Relaxed structures: CoNiCu

In CoNiCu, every Co atom was replaced by Ru, Rh or Ir. Each began in the structure of CoNiCu, and the atoms and the lattice relaxed within its symmetry.

RuNiCu (Fmm2), held on the lattice of CoNiCu, relaxed in PBE:
{"group": "Fmm2", "cell": {"a": 2.609, "b": 4.148, "c": 12.605}, "sites": [["Cu", "4a", 0, 0, 0.6721], ["Ni", "4a", 0, 0, 0.3306], ["Ru", "4a", 0, 0, 0.9973]]}
